Relaxed structures: GaAl2P2As

In GaAl2P2As, every P atom was replaced by N or Sb. Each began in the structure of GaAl2P2As, and the atoms and the lattice relaxed within its symmetry.

GaAl2N2As (I-4m2), relaxed in PBE (CP2K):
{"group": "I-4m2", "cell": {"a": 3.433, "c": 14.841}, "sites": [["Al", "4e", 0, 0, 0.3608], ["As", "2c", 0, 0.5, 0.25], ["Ga", "2a", 0, 0, 0], ["N", "4f", 0, 0.5, 0.5735]]}

GaAl2Sb2As (I-4m2), relaxed in PBE (GPAW):
{"group": "I-4m2", "cell": {"a": 4.29, "c": 18.087}, "sites": [["Al", "4e", 0, 0, 0.3254], ["As", "2c", 0, 0.5, 0.25], ["Ga", "2a", 0, 0, 0], ["Sb", "4f", 0, 0.5, 0.5872]]}
